Trigonal Fe3Ni2 from first principles

The starting structure is that of Fe (Im-3m), with 2/5 of the Fe replaced by Ni in one ordered arrangement.

Structure relaxed by PBE in the program GPAW. Relaxed separately: the machine-learned potential MACE-MPA-0.

Computing times, on virtual CPUs of a shared server
Method | k-points | One run
PBE (GPAW) | 11×11×11 | 5.3 min on 8 CPUs
MACE-MPA-0 | n/a | under 1 s on 1 CPU
One run is the wall time to compute the 5-atom cell from scratch, at fixed geometry with those k-points, plus any analysis of its bands, orbitals and charges, which differs between methods.

The density of states is a broadened average over interpolated bands, and can be 20% or more from the value at the Fermi level itself. Bulk Fe3Ni2 was computed with parallel spins. At its relaxed geometry under PBE, one antiparallel start ends about 160 meV per magnetic atom higher, and no other order was tried.

The crystal is trigonal (R-3m). Its primitive cell in JSON:
{"lattice_angstrom": [[2.0202, 1.1664, 4.114], [-2.0202, 1.1664, 4.114], [0.0, -2.3328, 4.114]], "species": ["Fe", "Fe", "Fe", "Ni", "Ni"], "fractional": [[0.8026, 0.8026, 0.8026], [0.1974, 0.1974, 0.1974], [0.0, 0.0, 0.0], [0.6032, 0.6032, 0.6032], [0.3968, 0.3968, 0.3968]]}

Property | PBE | MACE-MPA-0
Formation energy (eV/atom) | 0.042 | 0.034
Spin moment per atom (μB) | 1.87 | n/a
Volume per atom (Å³) | 11.63 | 11.68
Bulk modulus (GPa) | n/a | 175
Density of states at E_F (states/eV per atom) | 1.15 | n/a

It has no band gap in PBE, and the states at the Fermi level are mainly Fe d and Ni d.

A sample of this composition has been made, with a cell that fits Fm-3m (quoted by Paradezhenko et al., 2021).

At 0 K, MACE-MPA-0 finds no imaginary vibration in a supercell of 40 atoms. In PBE it is unstable against its elements.